Relaxed structures: SnSiGe2

Films of SnSiGe2 with (11-20) faces were cut to different thicknesses. Hydrogen caps every broken bond. Indices refer to the conventional cell of the ordered crystal (R3m). On the cubic axes of the simpler crystal in which Si and Sn aren't told apart, (11-20) is of the type {110}. The in-plane lattice was held at the bulk's, and all atoms relaxed.

The (11-20) surface of SnSiGe2 (R3m), 4.2 Å film, hydrogen-capped, relaxed in PBE (GPAW):
16
Lattice="7.2515 0.0058 0 -2.4106 6.8199 0 0 0 17.8877" pbc="T T F"
H 2.191 6.213 6.446
H 3.266 3.316 6.645
H -1.79 6.39 6.721
H -0.276 3.143 6.751
Sn 3.855 0.066 7.859
Ge 3.981 2.697 7.894
Si -1.015 3.536 8.003
Ge -1.037 5.964 8.028
Si 0.19 0.126 9.885
Ge 0.168 2.554 9.86
Sn 2.65 3.476 10.029
Ge 2.776 6.107 9.994
H -1.482 6.553 11.137
H -0.584 2.98 11.167
H 2.061 6.726 11.242
H 3.396 2.803 11.442

The (11-20) surface of SnSiGe2 (R3m), 6.3 Å film, hydrogen-capped, relaxed in PBE (GPAW):
20
Lattice="7.2515 0.0058 0 -2.4106 6.8199 0 0 0 19.9769" pbc="T T F"
H 2.151 6.176 6.418
H 3.327 3.342 6.577
H -0.223 3.158 6.824
H -1.839 6.37 6.776
Sn 3.841 0.07 7.827
Ge 3.991 2.699 7.843
Si -1.002 3.529 8.06
Ge -1.056 5.973 8.078
Si 0.191 0.1 9.988
Ge 0.136 2.576 9.988
Sn 2.66 3.484 9.988
Ge 2.745 6.122 9.988
Si -1.002 3.529 11.917
Ge -1.056 5.973 11.899
Ge 3.991 2.699 12.133
Sn 3.841 0.07 12.15
H -0.223 3.158 13.153
H -1.839 6.37 13.201
H 3.327 3.342 13.4
H 2.151 6.176 13.559

The (11-20) surface of SnSiGe2 (R3m), 8.4 Å film, hydrogen-capped, relaxed in PBE (GPAW):
24
Lattice="7.2515 0.0058 0 -2.4106 6.8199 0 0 0 22.066" pbc="T T F"
H 2.118 6.167 6.364
H 3.354 3.361 6.548
H -1.868 6.368 6.834
H -0.189 3.157 6.882
Sn 3.844 0.071 7.787
Ge 3.996 2.698 7.816
Si -1.004 3.528 8.096
Ge -1.046 5.974 8.114
Ge 2.755 6.114 9.944
Si 0.204 0.089 10.039
Ge 0.12 2.582 10.044
Sn 2.652 3.482 9.96
Si -1.001 3.499 12.027
Ge -1.085 5.992 12.022
Sn 3.857 0.072 12.106
Ge 3.96 2.705 12.122
Si 0.201 0.118 13.97
Ge 0.16 2.564 13.952
Sn 2.639 3.481 14.279
Ge 2.791 6.108 14.25
H -0.662 2.958 15.232
H -1.394 6.567 15.184
H 2.149 6.771 15.518
H 3.323 2.757 15.702
